BaCaPBr (R3m)

This crystal was built from BaCaPCl (R3m) by replacing Cl by Br.

Structure relaxed by r2SCAN in the program VASP. Also run on that structure: the hybrid HSE06 (Quantum ESPRESSO).

Computing times, on virtual CPUs of a shared Intel Xeon server
Method | k-points | One run
r2SCAN (VASP) | 8×8×8 | not given
GLLB-SC (GPAW) | 8×8×8 | 7 min on 2 CPUs
HSE06 (Quantum ESPRESSO) | 4×4×4 | not given
One run is the wall time to compute the 4-atom cell from scratch, at fixed geometry with those k-points, plus any analysis of its bands, orbitals and charges, which differs between methods.

The formation energy's elemental references include the Br2 molecule and orthorhombic P. For the thermal conductivity, force constants were fitted to randomly displaced supercells, with k-meshes of their own, for the phonons' Boltzmann equation with three-phonon, four-phonon and isotope scattering. The crystal is perfect, ordered and at its 0 K volume, and conduction and scattering by electrons are left out. With r2SCAN or PBEsol, half of about 90 measured crystals came within a fifth and nine in ten within a factor of 2, not counting the softest and most anharmonic, for which no value is given. Heat that tunnels between modes is added, by Wigner's formula. Where no program gave Born charges under r2SCAN, PBEsol's were used, which in eleven tests changed a value by up to 4%. Where vibrations are sensitive to thermal motion, as here, PBEsol has typically come out a sixth too low. A random alloy can conduct several times less than an ordered one, and tens of times less if its masses differ widely. A learned potential lacks long-range dipole forces, and is typically 10 to 25% from DFT.

data_BaCaPBr
_symmetry_space_group_name_H-M 'R3m'
_symmetry_Int_Tables_number 160
_cell_length_a 4.455
_cell_length_b 4.455
_cell_length_c 22.474
_cell_angle_alpha 90
_cell_angle_beta 90
_cell_angle_gamma 120
loop_
_atom_site_label
_atom_site_fract_x
_atom_site_fract_y
_atom_site_fract_z
P1 0 0 0.7485
Br1 0 0 0.2321
Ca1 0 0 0.4752
Ba1 0 0 0.0032

Method | Band gap (eV) | Formation energy (eV/atom) | Volume per atom (Å³) | Mean lattice thermal conductivity at 300 K (W/(m K))
r2SCAN | 1.71 | −1.838 | 32.19 | 1.43
HSE06 | 2.12 | n/a | n/a | n/a

In r2SCAN the gap is indirect; the valence edge is mainly P p; the conduction edge is mainly Ca d and Ba d. GLLB-SC in the program GPAW disagrees on the band gap, giving 3.17 eV. The hybrid ωB97X in the program VASP has no result, as it failed a test of convergence.

At 0 K, r2SCAN finds no imaginary vibration at the zone centre.